Relaxed structures: TiNbWN3

One point defect at a time was put into TiNbWN3: N vacancy (next to 3 Nb and 3 W); Ti-on-W antisite; Nb-on-W antisite. The perfect cell has 24 atoms. Its lattice was held, and the atoms relaxed.

TiNbWN3 (P3m1), relaxed in r2SCAN (VASP):
{"group": "P3m1", "cell": {"a": 2.895, "c": 8.488}, "sites": [["N", "1b", "1/3", "2/3", 0.3305], ["N", "1b", "1/3", "2/3", 0.6753], ["N", "1b", "1/3", "2/3", 0.9946], ["Nb", "1a", 0, 0, 0.4958], ["Ti", "1a", 0, 0, 0.1671], ["W", "1a", 0, 0, 0.8367]]}

TiNbWN3 (P3m1), relaxed in PBEsol (Quantum ESPRESSO):
{"group": "P3m1", "cell": {"a": 2.877, "c": 8.415}, "sites": [["N", "1c", "2/3", "1/3", 0.3297], ["N", "1c", "2/3", "1/3", 0.6741], ["N", "1c", "2/3", "1/3", 0.9966], ["Nb", "1a", 0, 0, 0.4959], ["Ti", "1a", 0, 0, 0.1667], ["W", "1a", 0, 0, 0.8369]]}

TiNbWN3 (P3m1), relaxed in BEEF-vdW (VASP):
{"group": "P3m1", "cell": {"a": 2.907, "c": 8.525}, "sites": [["N", "1c", "2/3", "1/3", 0.0047], ["N", "1c", "2/3", "1/3", 0.3252], ["N", "1c", "2/3", "1/3", 0.6697], ["Nb", "1a", 0, 0, 0.5042], ["Ti", "1a", 0, 0, 0.833], ["W", "1a", 0, 0, 0.1633]]}

A neutral N vacancy (next to 3 Nb and 3 W) in TiNbWN3 (P3m1), 24-atom cell, relaxed in r2SCAN (VASP):
{"group": "P3m1", "cell": {"a": 5.791, "c": 8.488}, "sites": [["N", "1b", "1/3", "2/3", 0.3265], ["N", "1b", "1/3", "2/3", 0.994], ["N", "3d", 0.3311, 0.1655, 0.9974], ["N", "3d", 0.3334, 0.1667, 0.6765], ["N", "3d", 0.3337, 0.1668, 0.329], ["Nb", "1a", 0, 0, 0.4981], ["Nb", "3d", 0.0033, 0.5017, 0.495], ["Ti", "1a", 0, 0, 0.1694], ["Ti", "3d", 0.0002, 0.5001, 0.1654], ["W", "1a", 0, 0, 0.8381], ["W", "3d", 0.0011, 0.5005, 0.8368]]}

A neutral N vacancy (next to 3 Nb and 3 W) in TiNbWN3 (P3m1), 24-atom cell, relaxed in PBEsol (Quantum ESPRESSO):
{"group": "P3m1", "cell": {"a": 5.754, "c": 8.415}, "sites": [["N", "1b", "1/3", "2/3", 0.3267], ["N", "1b", "1/3", "2/3", 0.9944], ["N", "3d", 0.3314, 0.1657, 0.9987], ["N", "3d", 0.3331, 0.1665, 0.6755], ["N", "3d", 0.3341, 0.1671, 0.3283], ["Nb", "1a", 0, 0, 0.4981], ["Nb", "3d", 0.0028, 0.5014, 0.4951], ["Ti", "1a", 0, 0, 0.169], ["Ti", "3d", 0.0003, 0.5001, 0.1654], ["W", "1a", 0, 0, 0.8384], ["W", "3d", 0.0008, 0.5004, 0.8367]]}

A neutral N vacancy (next to 3 Nb and 3 W) in TiNbWN3 (P3m1), 24-atom cell, relaxed in BEEF-vdW (VASP):
{"group": "P3m1", "cell": {"a": 5.814, "c": 8.525}, "sites": [["N", "1a", 0, 0, 0.3269], ["N", "1a", 0, 0, 0.9939], ["N", "3d", 0.0004, 0.5002, 0.3289], ["N", "3d", 0.5, 0, 0.676], ["N", "3d", 0.5012, 0.0023, 0.9977], ["Nb", "1c", "2/3", "1/3", 0.4981], ["Nb", "3d", 0.165, 0.33, 0.495], ["Ti", "1c", "2/3", "1/3", 0.1693], ["Ti", "3d", 0.1665, 0.3331, 0.1655], ["W", "1c", "2/3", "1/3", 0.8382], ["W", "3d", 0.1661, 0.3321, 0.8366]]}

A neutral Ti-on-W antisite in TiNbWN3 (P3m1), 24-atom cell, relaxed in r2SCAN (VASP):
{"group": "P3m1", "cell": {"a": 5.791, "c": 8.488}, "sites": [["N", "1b", "1/3", "2/3", 0.3298], ["N", "1b", "1/3", "2/3", 0.6767], ["N", "1b", "1/3", "2/3", 0.994], ["N", "3d", 0.3333, 0.1667, 0.33], ["N", "3d", 0.3341, 0.1671, 0.6745], ["N", "3d", 0.3345, 0.1672, 0.9957], ["Nb", "1a", 0, 0, 0.4985], ["Nb", "3d", 0.5008, 0.0015, 0.4963], ["Ti", "1a", 0, 0, 0.1649], ["Ti", "1a", 0, 0, 0.8375], ["Ti", "3d", 0.5011, 0.0022, 0.1663], ["W", "3d", 0.0001, 0.5, 0.8367]]}

A neutral Ti-on-W antisite in TiNbWN3 (P3m1), 24-atom cell, relaxed in PBEsol (Quantum ESPRESSO):
{"group": "P3m1", "cell": {"a": 5.754, "c": 8.415}, "sites": [["N", "1b", "1/3", "2/3", 0.3291], ["N", "1b", "1/3", "2/3", 0.6758], ["N", "1b", "1/3", "2/3", 0.9955], ["N", "3d", 0.3333, 0.1666, 0.3293], ["N", "3d", 0.3338, 0.1669, 0.6741], ["N", "3d", 0.3342, 0.1671, 0.9967], ["Nb", "1a", 0, 0, 0.4985], ["Nb", "3d", 0.5007, 0.0014, 0.4963], ["Ti", "1a", 0, 0, 0.1648], ["Ti", "1a", 0, 0, 0.8375], ["Ti", "3d", 0.501, 0.002, 0.1663], ["W", "3d", 0.5001, 0.0002, 0.8369]]}

A neutral Ti-on-W antisite in TiNbWN3 (P3m1), 24-atom cell, relaxed in BEEF-vdW (VASP):
{"group": "P3m1", "cell": {"a": 5.814, "c": 8.525}, "sites": [["N", "1c", "2/3", "1/3", 0.3297], ["N", "1c", "2/3", "1/3", 0.6764], ["N", "1c", "2/3", "1/3", 0.9944], ["N", "3d", 0.166, 0.3321, 0.9959], ["N", "3d", 0.1663, 0.3326, 0.6743], ["N", "3d", 0.1666, 0.3333, 0.33], ["Nb", "1b", "1/3", "2/3", 0.4985], ["Nb", "3d", 0.3318, 0.1659, 0.4963], ["Ti", "1b", "1/3", "2/3", 0.1649], ["Ti", "1b", "1/3", "2/3", 0.8374], ["Ti", "3d", 0.3311, 0.1655, 0.1664], ["W", "3d", 0.3332, 0.1666, 0.8367]]}

A neutral Nb-on-W antisite in TiNbWN3 (P3m1), 24-atom cell, relaxed in r2SCAN (VASP):
{"group": "P3m1", "cell": {"a": 5.791, "c": 8.488}, "sites": [["N", "1b", "1/3", "2/3", 0.33], ["N", "1b", "1/3", "2/3", 0.6761], ["N", "1b", "1/3", "2/3", 0.9943], ["N", "3d", 0.3339, 0.1669, 0.3301], ["N", "3d", 0.3368, 0.1684, 0.6738], ["N", "3d", 0.3372, 0.1686, 0.9965], ["Nb", "1a", 0, 0, 0.496], ["Nb", "1a", 0, 0, 0.837], ["Nb", "3d", 0.5004, 0.0007, 0.4956], ["Ti", "1a", 0, 0, 0.1676], ["Ti", "3d", 0.5006, 0.0012, 0.167], ["W", "3d", 0.5001, 0.0001, 0.8367]]}

A neutral Nb-on-W antisite in TiNbWN3 (P3m1), 24-atom cell, relaxed in PBEsol (Quantum ESPRESSO):
{"group": "P3m1", "cell": {"a": 5.754, "c": 8.415}, "sites": [["N", "1b", "1/3", "2/3", 0.3292], ["N", "1b", "1/3", "2/3", 0.675], ["N", "1b", "1/3", "2/3", 0.9962], ["N", "3d", 0.3339, 0.1669, 0.3293], ["N", "3d", 0.3368, 0.1684, 0.6729], ["N", "3d", 0.3373, 0.1686, 0.9981], ["Nb", "1a", 0, 0, 0.4962], ["Nb", "1a", 0, 0, 0.8372], ["Nb", "3d", 0.5003, 0.0006, 0.4956], ["Ti", "1a", 0, 0, 0.1673], ["Ti", "3d", 0.5006, 0.0011, 0.1668], ["W", "3d", 0.5001, 0.0003, 0.8369]]}

A neutral Nb-on-W antisite in TiNbWN3 (P3m1), 24-atom cell, relaxed in BEEF-vdW (VASP):
{"group": "P3m1", "cell": {"a": 5.814, "c": 8.525}, "sites": [["N", "1b", "1/3", "2/3", 0.3299], ["N", "1b", "1/3", "2/3", 0.6757], ["N", "1b", "1/3", "2/3", 0.9949], ["N", "3d", 0.3339, 0.1669, 0.3299], ["N", "3d", 0.3367, 0.1684, 0.6735], ["N", "3d", 0.3372, 0.1686, 0.997], ["Nb", "1a", 0, 0, 0.4961], ["Nb", "1a", 0, 0, 0.837], ["Nb", "3d", 0.5004, 0.0007, 0.4956], ["Ti", "1a", 0, 0, 0.1675], ["Ti", "3d", 0.5006, 0.0012, 0.167], ["W", "3d", 0.5001, 0.0002, 0.8367]]}
